Relaxed structures: In3Ga2Al3P8

The amount of Tl in In3Ga2Al3P8 was varied, by putting it in place of one In atom (site 2 of 3) in cells of 64 and 32 atoms. In each cell the atoms and the lattice relaxed.

In3Ga2Al3P8 (Pm), relaxed in PBEsol:
{"group": "Pm", "cell": {"a": 6.867, "b": 3.97, "c": 13.193, "beta": 100.01}, "sites": [["Al", "1a", 0.0024, 0, 0.0071], ["Al", "1a", 0.7503, 0, 0.2474], ["Al", "1b", 0.9969, 0.5, 0.492], ["Ga", "1b", 0.2459, 0.5, 0.2455], ["Ga", "1b", 0.5017, 0.5, 0.0075], ["In", "1a", 0.2477, 0, 0.7535], ["In", "1a", 0.4988, 0, 0.4933], ["In", "1b", 0.7567, 0.5, 0.7565], ["P", "1a", 0.0625, 0, 0.1883], ["P", "1a", 0.3157, 0, 0.9496], ["P", "1a", 0.563, 0, 0.6864], ["P", "1a", 0.8249, 0, 0.4298], ["P", "1b", 0.0587, 0.5, 0.6745], ["P", "1b", 0.2942, 0.5, 0.4262], ["P", "1b", 0.5626, 0.5, 0.1906], ["P", "1b", 0.8179, 0.5, 0.9518]]}

Tl substituting for In (site 2 of 3) in In3Ga2Al3P8 (Pm), 8.33% Tl, relaxed in HSE06:
64
Lattice="-6.895 7.9614 -0.0046 -6.895 -7.9614 -0.0046 4.6054 0 13.0446" pbc="T T T"
Al -6.895 -3.98 0.088
Ga -10.346 -1.99 0.092
Ga -3.446 -1.994 0.105
Al -6.902 0 0.094
Al -0.002 0 0.093
Ga -10.346 1.99 0.092
Ga -3.446 1.994 0.105
Al -6.895 3.98 0.088
P -6.898 -3.979 2.445
P -6.901 0 2.449
P -0.004 0 2.449
P -6.898 3.979 2.445
P -10.343 -1.99 2.482
P -3.446 -1.994 2.495
P -10.343 1.99 2.482
P -3.446 1.994 2.495
Ga -5.765 -5.971 3.199
Al -9.178 -3.977 3.224
Ga -5.764 -1.99 3.201
Al -9.179 0 3.224
Al -2.284 0 3.228
Ga -5.764 1.99 3.201
Al -9.178 3.977 3.224
Ga -5.765 5.971 3.199
P -5.844 -5.971 5.56
P -2.192 -3.985 5.601
P -5.842 -1.991 5.562
P -9.082 0 5.596
P -2.19 0 5.601
P -5.842 1.991 5.562
P -2.192 3.985 5.601
P -5.844 5.971 5.56
In -4.584 -3.982 6.433
Al -8.042 -1.989 6.409
Al -1.15 -1.993 6.406
In -11.477 0 6.421
In -4.584 0 6.432
Al -8.042 1.989 6.409
Al -1.15 1.993 6.406
In -4.584 3.982 6.433
P -8.032 -1.989 8.788
P -1.16 -2.015 8.782
P -8.032 1.989 8.788
P -1.16 2.015 8.782
P -4.588 -3.986 8.949
P -4.586 0 8.949
P 2.338 0 8.943
P -4.588 3.986 8.949
In -0.018 -3.982 9.823
In -6.913 0 9.817
Tl -0.02 0 9.832
In -0.018 3.982 9.823
In -3.404 -5.968 9.86
In -3.419 -1.994 9.859
In -3.419 1.994 9.859
In -3.404 5.968 9.86
P -3.427 -5.969 12.405
P -0.002 -3.98 12.385
P -3.428 -1.991 12.405
P -6.899 0 12.379
P -0.003 0 12.419
P -3.428 1.991 12.405
P -0.002 3.98 12.385
P -3.427 5.969 12.405

Tl substituting for In (site 2 of 3) in In3Ga2Al3P8 (Pm), 8.33% Tl, relaxed in PBEsol:
64
Lattice="-6.8796 7.9393 -0.0012 -6.8796 -7.9393 -0.0012 4.5887 0 12.9953" pbc="T T T"
Al -6.877 -3.969 0.093
Ga -10.325 -1.985 0.091
Ga -3.442 -1.989 0.102
Al -6.883 0 0.099
Al 0.002 0 0.094
Ga -10.325 1.985 0.091
Ga -3.442 1.989 0.102
Al -6.877 3.969 0.093
P -6.878 -3.969 2.45
P -6.878 3.969 2.45
P -10.331 -1.984 2.469
P -3.448 -1.988 2.48
P -6.879 0 2.455
P 0.001 0 2.451
P -10.331 1.984 2.469
P -3.448 1.988 2.48
Ga -5.751 -5.954 3.191
Al -9.163 -3.965 3.212
Ga -5.75 -1.985 3.194
Al -9.163 0 3.212
Al -2.282 0 3.214
Ga -5.75 1.985 3.194
Al -9.163 3.965 3.212
Ga -5.751 5.954 3.191
P -5.83 -5.954 5.537
P -5.828 -1.985 5.54
P -5.828 1.985 5.54
P -5.83 5.954 5.537
P -2.195 -3.976 5.585
P -9.069 0 5.584
P -2.193 0 5.588
P -2.195 3.976 5.585
In -4.58 -3.971 6.411
Al -8.023 -1.983 6.394
Al -1.148 -1.99 6.385
In -11.457 0 6.402
In -4.579 0 6.411
Al -8.023 1.983 6.394
Al -1.148 1.99 6.385
In -4.58 3.971 6.411
P -8.015 -1.984 8.766
P -1.164 -2.013 8.752
P -8.015 1.984 8.766
P -1.164 2.013 8.752
P -4.584 -3.976 8.916
P -4.58 0 8.916
P 2.333 0 8.905
P -4.584 3.976 8.916
In -3.401 -5.951 9.827
In -0.02 -3.97 9.79
In -3.419 -1.988 9.826
In -6.899 0 9.788
Tl -0.022 0 9.8
In -3.419 1.988 9.826
In -0.02 3.97 9.79
In -3.401 5.951 9.827
P -0.002 -3.968 12.337
P -6.882 0 12.334
P -0.002 3.968 12.337
P -3.435 -5.954 12.365
P -3.435 -1.985 12.364
P 0 0 12.378
P -3.435 1.985 12.364
P -3.435 5.954 12.365

Tl substituting for In (site 2 of 3) in In3Ga2Al3P8 (Pm), 8.33% Tl, relaxed in r2SCAN:
64
Lattice="-6.8962 7.9635 -0.0004 -6.8962 -7.9635 -0.0004 4.5982 0 13.0517" pbc="T T T"
Al -6.895 -3.981 0.1
Ga -10.348 -1.991 0.101
Ga -3.447 -1.995 0.114
Al -6.901 0 0.107
Al 0 0 0.1
Ga -10.348 1.991 0.101
Ga -3.447 1.995 0.114
Al -6.895 3.981 0.1
P -6.897 -3.98 2.454
P -10.353 -1.99 2.489
P -3.453 -1.996 2.5
P -6.901 0 2.46
P -0.002 0 2.454
P -10.353 1.99 2.489
P -3.453 1.996 2.5
P -6.897 3.98 2.454
Ga -5.768 -5.972 3.206
Al -9.182 -3.977 3.234
Ga -5.767 -1.991 3.21
Al -9.184 0 3.234
Al -2.286 0 3.233
Ga -5.767 1.991 3.21
Al -9.182 3.977 3.234
Ga -5.768 5.972 3.206
P -5.852 -5.972 5.558
P -2.195 -3.988 5.604
P -5.85 -1.991 5.562
P -9.087 0 5.604
P -2.194 0 5.604
P -5.85 1.991 5.562
P -2.195 3.988 5.604
P -5.852 5.972 5.558
In -4.59 -3.983 6.436
Al -8.045 -1.989 6.414
Al -1.153 -1.995 6.403
In -11.484 0 6.427
In -4.589 0 6.436
Al -8.045 1.989 6.414
Al -1.153 1.995 6.403
In -4.59 3.983 6.436
P -8.037 -1.99 8.789
P -1.169 -2.022 8.773
P -8.037 1.99 8.789
P -1.169 2.022 8.773
P 2.338 0 8.946
P -4.596 -3.988 8.959
P -4.592 0 8.959
P -4.596 3.988 8.959
In -0.023 -3.983 9.833
In -6.919 0 9.831
Tl -0.027 0 9.847
In -0.023 3.983 9.833
In -3.408 -5.969 9.871
In -3.425 -1.994 9.87
In -3.425 1.994 9.87
In -3.408 5.969 9.871
P -3.438 -5.972 12.421
P -0.007 -3.979 12.401
P -3.438 -1.991 12.419
P -6.905 0 12.399
P -0.006 0 12.446
P -3.438 1.991 12.419
P -0.007 3.979 12.401
P -3.438 5.972 12.421

Tl substituting for In (site 2 of 3) in In3Ga2Al3P8 (Pm), 16.7% Tl, relaxed in HSE06:
32
Lattice="-6.9006 3.9843 -0.0016 -6.9006 -3.9843 -0.0016 4.6035 0 13.0474" pbc="T T T"
Ga -3.45 -1.997 0.106
Al -6.904 0 0.099
Al 0.002 0 0.095
Ga -3.45 1.997 0.106
P -3.45 -1.994 2.494
P -6.908 0 2.455
P -0.006 0 2.453
P -3.45 1.994 2.494
Ga -5.768 -1.992 3.204
Al -9.19 0 3.23
Al -2.289 0 3.232
Ga -5.768 1.992 3.204
P -5.85 -1.992 5.563
P -9.096 0 5.599
P -2.196 0 5.606
P -5.85 1.992 5.563
Al -8.051 -1.991 6.406
In -11.49 0 6.426
In -4.592 0 6.436
Al -8.051 1.991 6.406
P -1.161 -2.016 8.782
P -1.161 2.016 8.782
P 2.33 0 8.944
P -4.593 0 8.955
In -6.921 0 9.822
Tl -0.026 0 9.838
In -3.419 -1.991 9.865
In -3.419 1.991 9.865
P -3.436 -1.992 12.413
P -6.907 0 12.384
P -0.006 0 12.425
P -3.436 1.992 12.413

Tl substituting for In (site 2 of 3) in In3Ga2Al3P8 (Pm), 16.7% Tl, relaxed in PBEsol:
32
Lattice="-6.8793 3.9732 -0.0015 -6.8793 -3.9732 -0.0015 4.589 0 13.0081" pbc="T T T"
Ga -3.441 -1.992 0.104
Al -6.883 0 0.098
Al 0.002 0 0.093
Ga -3.441 1.992 0.104
P 0 0 2.449
P -3.444 -1.988 2.482
P -6.881 0 2.452
P -3.444 1.988 2.482
Ga -5.749 -1.987 3.192
Al -9.163 0 3.216
Al -2.283 0 3.217
Ga -5.749 1.987 3.192
P -5.83 -1.986 5.541
P -5.83 1.986 5.541
P -9.069 0 5.581
P -2.191 0 5.588
Al -8.028 -1.985 6.387
In -11.455 0 6.406
In -4.578 0 6.416
Al -8.028 1.985 6.387
P -1.158 -2.013 8.756
P -1.158 2.013 8.756
P -4.578 0 8.928
P 2.325 0 8.915
In -3.408 -1.985 9.839
In -6.899 0 9.799
Tl -0.027 0 9.815
In -3.408 1.985 9.839
P -6.882 0 12.349
P -3.432 -1.987 12.379
P -0.002 0 12.395
P -3.432 1.987 12.379

Tl substituting for In (site 2 of 3) in In3Ga2Al3P8 (Pm), 16.7% Tl, relaxed in r2SCAN:
32
Lattice="-6.8999 3.9837 -0.0022 -6.8999 -3.9837 -0.0022 4.6041 0 13.0563" pbc="T T T"
Ga -3.449 -1.997 0.108
Al -6.904 0 0.103
Al 0.002 0 0.098
Ga -3.449 1.997 0.108
P -3.452 -1.994 2.493
P -6.905 0 2.458
P -0.003 0 2.456
P -3.452 1.994 2.493
Ga -5.766 -1.992 3.206
Al -9.19 0 3.231
Al -2.289 0 3.232
Ga -5.766 1.992 3.206
P -5.851 -1.991 5.559
P -9.094 0 5.598
P -2.194 0 5.606
P -5.851 1.991 5.559
Al -8.05 -1.99 6.406
In -11.489 0 6.428
In -4.591 0 6.438
Al -8.05 1.99 6.406
P -1.162 -2.019 8.78
P -1.162 2.019 8.78
P 2.333 0 8.948
P -4.592 0 8.959
In -6.919 0 9.831
In -3.417 -1.99 9.874
Tl -0.027 0 9.851
In -3.417 1.99 9.874
P -3.437 -1.992 12.425
P -6.904 0 12.396
P -0.002 0 12.446
P -3.437 1.992 12.425
